Relaxed structures: Ta3B4

In Ta3B4, one Ta atom in 15 (7-fold site) was replaced by Sc, Hf or W. All runs used one cell of 35 atoms, in which the atoms and the lattice relaxed.

Ta3B4 (Immm), relaxed in r2SCAN+SOC:
{"group": "Immm", "cell": {"a": 3.132, "b": 3.287, "c": 13.998}, "sites": [["B", "4i", 0, 0, 0.4358], ["B", "4j", 0, 0.5, 0.1336], ["Ta", "2a", 0, 0, 0], ["Ta", "4j", 0, 0.5, 0.315]]}

Sc substituting for Ta (7-fold site) in Ta3B4 (Immm), 1 in 15, relaxed in r2SCAN:
35
Lattice="6.2577 -3.2981 0 3.1308 6.5999 0 4.6942 1.6509 7.016" pbc="T T T"
Ta 3.133 3.295 0.003
Ta 6.256 3.306 0.003
B 4.688 -1.643 0.899
B 1.57 1.645 0.899
B 4.696 1.648 0.9
B 7.823 1.652 0.899
B 4.693 4.953 0.9
B 6.258 -1.648 1.864
B 3.132 1.639 1.852
B 6.261 1.645 1.853
B 9.386 1.658 1.853
B 6.258 4.962 1.852
Ta 4.698 0.001 2.6
Ta 7.826 -0.002 2.596
Sc 4.695 3.301 2.621
Ta 7.821 3.305 2.596
Ta 4.691 6.6 2.6
Ta 9.378 -1.651 4.43
Ta 6.259 1.648 4.424
Ta 9.388 1.655 4.424
Ta 6.269 4.954 4.43
Ta 9.389 4.952 4.425
B 7.818 0.009 5.142
B 7.829 3.294 5.142
B 10.956 3.304 5.144
B 7.821 6.599 5.144
B 4.695 3.301 5.169
B 9.387 0.005 6.117
B 6.26 3.298 6.117
B 9.392 3.298 6.116
B 12.518 3.302 6.115
B 9.386 6.605 6.116
Ta 10.95 -1.644 7.014
Ta 10.954 1.65 7.014
Ta 7.823 1.652 7.014

Sc substituting for Ta (7-fold site) in Ta3B4 (Immm), 1 in 15, relaxed in PBEsol:
35
Lattice="6.2386 -3.2819 0 3.1214 6.5679 0 4.68 1.643 6.9928" pbc="T T T"
Ta 3.124 3.279 0.004
Ta 6.236 3.29 0.004
B 4.674 -1.636 0.898
B 1.565 1.637 0.898
B 4.682 1.641 0.899
B 7.8 1.644 0.897
B 4.679 4.928 0.899
B 3.122 1.633 1.849
B 6.238 4.937 1.849
B 6.239 -1.64 1.86
B 6.241 1.638 1.851
B 9.358 1.649 1.851
Ta 4.684 0.002 2.593
Ta 7.801 -0.001 2.589
Sc 4.68 3.285 2.612
Ta 7.798 3.289 2.589
Ta 4.677 6.568 2.593
Ta 9.351 -1.641 4.412
Ta 6.24 1.641 4.406
Ta 9.36 1.647 4.406
Ta 6.249 4.929 4.412
Ta 9.36 4.928 4.408
B 7.795 0.009 5.123
B 7.804 3.279 5.123
B 10.923 3.287 5.125
B 7.798 6.568 5.125
B 4.68 3.285 5.151
B 9.358 0.005 6.096
B 6.242 3.283 6.096
B 9.363 3.283 6.095
B 12.48 3.287 6.094
B 9.358 6.573 6.095
Ta 10.917 -1.637 6.991
Ta 7.8 1.644 6.992
Ta 10.921 1.642 6.991

Sc substituting for Ta (7-fold site) in Ta3B4 (Immm), 1 in 15, relaxed in HSE06:
35
Lattice="6.2509 -3.2941 0 3.1272 6.5914 0 4.689 1.6487 7.0026" pbc="T T T"
Ta 3.13 3.291 0.004
Ta 6.249 3.302 0.004
B 4.683 -1.641 0.897
B 1.569 1.642 0.897
B 4.69 1.647 0.898
B 7.815 1.649 0.898
B 4.688 4.946 0.898
B 3.129 1.637 1.85
B 6.25 4.956 1.85
B 6.251 -1.646 1.862
B 6.253 1.644 1.851
B 9.376 1.655 1.851
Ta 4.694 0.002 2.596
Ta 7.819 -0.003 2.591
Sc 4.689 3.296 2.611
Ta 7.811 3.301 2.591
Ta 4.685 6.591 2.596
Ta 9.368 -1.648 4.422
Ta 6.252 1.647 4.415
Ta 9.378 1.652 4.415
Ta 6.262 4.946 4.422
Ta 9.378 4.945 4.418
B 7.809 0.009 5.131
B 7.821 3.289 5.131
B 10.945 3.299 5.133
B 7.812 6.591 5.133
B 4.689 3.296 5.158
B 9.376 0.005 6.105
B 6.253 3.294 6.105
B 9.382 3.294 6.105
B 12.504 3.298 6.104
B 9.375 6.596 6.105
Ta 10.939 -1.643 7.001
Ta 7.815 1.649 7.001
Ta 10.942 1.648 7.001

Hf substituting for Ta (7-fold site) in Ta3B4 (Immm), 1 in 15, relaxed in r2SCAN:
35
Lattice="6.2678 -3.2958 0 3.1358 6.5953 0 4.7018 1.6497 7.0249" pbc="T T T"
Ta 3.134 0.001 0
B 4.7 -1.645 0.901
B 1.568 1.646 0.901
B 4.702 1.639 0.894
B 7.836 1.65 0.9
B 4.702 4.958 0.894
B 6.268 -1.647 1.87
B 3.13 1.636 1.859
B 6.276 1.64 1.86
B 9.397 1.661 1.86
B 6.274 4.961 1.859
Ta 4.706 0 2.601
Ta 7.835 -0.002 2.599
Hf 4.702 3.298 2.616
Ta 7.837 3.303 2.599
Ta 4.699 6.597 2.601
Ta 9.394 -1.652 4.437
Ta 6.273 1.645 4.433
Ta 9.399 1.656 4.433
Ta 9.404 4.948 4.43
Ta 6.278 4.953 4.437
B 7.834 0.005 5.15
B 4.702 3.298 5.17
B 7.839 3.296 5.15
B 10.972 3.3 5.152
B 7.836 6.597 5.152
B 9.401 0.005 6.125
B 6.271 3.296 6.125
B 9.406 3.298 6.123
B 12.538 3.3 6.125
B 9.402 6.598 6.123
Ta 10.969 -1.642 7.022
Ta 10.971 1.647 7.022
Ta 7.836 4.944 7.023
Ta 10.972 4.952 7.023

Hf substituting for Ta (7-fold site) in Ta3B4 (Immm), 1 in 15, relaxed in PBEsol:
35
Lattice="6.2482 -3.28 0 3.1263 6.5642 0 4.6872 1.6421 7.0043" pbc="T T T"
Ta 3.125 0.001 0
B 4.685 -1.637 0.9
B 1.564 1.639 0.9
B 4.688 1.631 0.893
B 7.812 1.643 0.899
B 4.688 4.934 0.893
B 6.249 -1.639 1.866
B 3.121 1.629 1.855
B 6.256 1.633 1.857
B 9.368 1.653 1.857
B 6.255 4.937 1.855
Ta 4.691 0 2.596
Ta 7.81 -0.001 2.594
Hf 4.688 3.283 2.61
Ta 7.813 3.287 2.594
Ta 4.685 6.566 2.596
Ta 9.365 -1.643 4.421
Ta 6.253 1.637 4.417
Ta 9.37 1.649 4.417
Ta 6.259 4.929 4.421
Ta 9.375 4.925 4.415
B 7.81 0.005 5.134
B 7.814 3.281 5.134
B 10.938 3.284 5.136
B 7.812 6.566 5.136
B 4.688 3.283 5.155
B 9.372 0.005 6.105
B 6.252 3.281 6.105
B 9.376 3.283 6.103
B 12.499 3.285 6.106
B 9.373 6.567 6.103
Ta 10.934 -1.635 7.002
Ta 10.937 1.641 7.002
Ta 7.812 4.921 7.003
Ta 10.937 4.929 7.003

Hf substituting for Ta (7-fold site) in Ta3B4 (Immm), 1 in 15, relaxed in HSE06:
35
Lattice="6.2626 -3.2927 0 3.1328 6.5881 0 4.6977 1.6477 7.0125" pbc="T T T"
Ta 3.132 0.001 0.001
B 4.696 -1.643 0.9
B 1.567 1.645 0.9
B 4.698 1.636 0.892
B 7.829 1.648 0.899
B 4.698 4.953 0.892
B 6.263 -1.646 1.868
B 3.127 1.633 1.857
B 6.271 1.637 1.858
B 9.388 1.66 1.858
B 6.269 4.956 1.857
Ta 4.702 0 2.597
Ta 7.829 -0.002 2.594
Hf 4.698 3.295 2.611
Ta 7.83 3.299 2.594
Ta 4.694 6.589 2.597
Ta 9.386 -1.651 4.431
Ta 6.267 1.642 4.426
Ta 9.391 1.654 4.426
Ta 6.273 4.947 4.431
Ta 9.396 4.942 4.423
B 7.827 0.005 5.139
B 7.832 3.292 5.139
B 10.963 3.296 5.142
B 7.829 6.589 5.142
B 4.698 3.295 5.161
B 9.393 0.005 6.114
B 6.265 3.292 6.114
B 9.397 3.294 6.111
B 12.527 3.296 6.114
B 9.394 6.591 6.111
Ta 10.96 -1.641 7.01
Ta 10.962 1.645 7.01
Ta 7.829 4.938 7.011
Ta 10.962 4.947 7.011

W substituting for Ta (7-fold site) in Ta3B4 (Immm), 1 in 15, relaxed in r2SCAN:
35
Lattice="6.2627 -3.2772 0 3.1306 6.553 0 4.6966 1.6379 6.993" pbc="T T T"
Ta 3.131 0 0.001
Ta 6.261 0.003 0.006
Ta 3.132 6.549 0.006
B 4.697 -1.64 0.899
B 1.565 1.64 0.899
B 4.696 1.646 0.902
B 7.828 1.638 0.898
B 4.697 4.906 0.902
B 6.263 -1.639 1.872
B 3.132 1.645 1.875
B 6.26 1.643 1.875
B 9.396 1.632 1.875
B 6.261 4.907 1.875
Ta 4.693 0.002 2.591
Ta 7.833 0.002 2.588
W 4.696 3.276 2.571
Ta 7.823 3.273 2.588
Ta 4.7 6.55 2.591
Ta 9.402 -1.636 4.395
Ta 6.261 1.641 4.399
Ta 9.395 1.635 4.399
Ta 6.254 4.911 4.395
Ta 9.393 4.914 4.4
B 7.829 -0.003 5.125
B 4.696 3.276 5.12
B 7.826 3.278 5.125
B 10.958 3.277 5.124
B 7.828 6.552 5.124
B 9.395 -0.003 6.095
B 6.261 3.278 6.095
B 9.391 3.277 6.095
B 12.524 3.276 6.094
B 9.395 6.551 6.095
Ta 7.828 4.915 6.992
Ta 10.959 4.913 6.992

W substituting for Ta (7-fold site) in Ta3B4 (Immm), 1 in 15, relaxed in PBEsol:
35
Lattice="6.243 -3.2621 0 3.1206 6.5226 0 4.6818 1.6302 6.976" pbc="T T T"
Ta 3.121 0 0.001
Ta 6.242 0.003 0.006
Ta 3.122 6.519 0.006
B 4.682 -1.633 0.898
B 1.56 1.632 0.898
B 4.681 1.638 0.901
B 7.803 1.63 0.898
B 4.682 4.884 0.901
B 6.243 -1.631 1.867
B 3.123 1.638 1.871
B 6.24 1.635 1.871
B 9.366 1.625 1.871
B 6.241 4.884 1.871
Ta 4.679 0.002 2.586
Ta 7.808 0.002 2.584
W 4.682 3.261 2.567
Ta 7.798 3.258 2.584
Ta 4.685 6.52 2.586
Ta 9.372 -1.628 4.383
Ta 6.241 1.633 4.387
Ta 9.366 1.627 4.387
Ta 6.234 4.888 4.383
Ta 9.363 4.891 4.388
B 7.804 -0.003 5.112
B 4.682 3.261 5.105
B 7.802 3.262 5.112
B 10.923 3.261 5.112
B 7.804 6.521 5.112
B 9.366 -0.003 6.079
B 6.241 3.263 6.079
B 9.362 3.262 6.079
B 12.485 3.26 6.078
B 9.365 6.521 6.079
Ta 7.803 4.893 6.974
Ta 10.924 4.89 6.974

W substituting for Ta (7-fold site) in Ta3B4 (Immm), 1 in 15, relaxed in r2SCAN+SOC:
35
Lattice="6.2587 -3.2774 0 3.1296 6.5553 0 4.6941 1.6389 6.9873" pbc="T T T"
Ta 3.129 0 0
Ta 6.258 0.003 0.006
Ta 3.131 6.552 0.006
B 4.694 -1.64 0.899
B 1.565 1.641 0.899
B 4.693 1.647 0.902
B 7.824 1.639 0.898
B 4.695 4.908 0.902
B 6.259 -1.639 1.872
B 3.131 1.646 1.875
B 6.256 1.644 1.875
B 9.391 1.634 1.875
B 6.257 4.91 1.875
Ta 4.691 0.002 2.588
Ta 7.828 0.003 2.586
W 4.694 3.278 2.569
Ta 7.819 3.275 2.586
Ta 4.698 6.553 2.588
Ta 9.397 -1.635 4.393
Ta 6.257 1.642 4.397
Ta 9.39 1.636 4.397
Ta 6.251 4.913 4.393
Ta 9.388 4.917 4.397
B 7.825 -0.002 5.119
B 4.694 3.278 5.115
B 7.823 3.28 5.119
B 10.952 3.279 5.118
B 7.824 6.554 5.118
B 9.39 -0.002 6.09
B 6.257 3.28 6.09
B 9.386 3.279 6.09
B 12.518 3.278 6.088
B 9.39 6.554 6.09
Ta 7.824 4.918 6.986
Ta 10.953 4.915 6.986

W substituting for Ta (7-fold site) in Ta3B4 (Immm), 1 in 15, relaxed in HSE06:
35
Lattice="6.2582 -3.2731 0 3.1287 6.5455 0 4.6934 1.6362 6.9771" pbc="T T T"
Ta 3.129 0 0.001
Ta 6.256 0.003 0.007
Ta 3.13 6.542 0.007
B 4.694 -1.639 0.897
B 1.564 1.638 0.897
B 4.692 1.645 0.901
B 7.822 1.636 0.896
B 4.694 4.9 0.901
B 6.258 -1.637 1.87
B 3.13 1.644 1.874
B 6.255 1.641 1.873
B 9.389 1.631 1.873
B 6.257 4.902 1.874
Ta 4.69 0.002 2.584
Ta 7.827 0.002 2.582
W 4.693 3.273 2.565
Ta 7.818 3.27 2.582
Ta 4.697 6.543 2.584
Ta 9.396 -1.634 4.385
Ta 6.257 1.639 4.389
Ta 9.388 1.633 4.389
Ta 6.249 4.906 4.385
Ta 9.387 4.909 4.391
B 7.824 -0.003 5.111
B 4.693 3.273 5.105
B 7.821 3.275 5.111
B 10.95 3.273 5.11
B 7.823 6.544 5.11
B 9.388 -0.003 6.081
B 6.257 3.275 6.081
B 9.385 3.274 6.081
B 12.516 3.272 6.08
B 9.388 6.544 6.081
Ta 7.822 4.91 6.975
Ta 10.951 4.907 6.975
